Relaxed structures: SrAl2ZrO6

In SrAl2ZrO6, every Sr atom was replaced by Mg, Ca, Ba or Pb. Each began in the structure of SrAl2ZrO6, and the atoms and the lattice relaxed within its symmetry.

CaAl2ZrO6 (P4/mmm), held on the lattice of SrAl2ZrO6, relaxed in PBEsol (Quantum ESPRESSO):
{"group": "P4/mmm", "cell": {"a": 3.672, "c": 7.364}, "sites": [["Al", "2g", 0, 0, 0.2513], ["Ca", "1c", 0.5, 0.5, 0], ["O", "1a", 0, 0, 0], ["O", "1b", 0, 0, 0.5], ["O", "4i", 0, 0.5, 0.2793], ["Zr", "1d", 0.5, 0.5, 0.5]]}
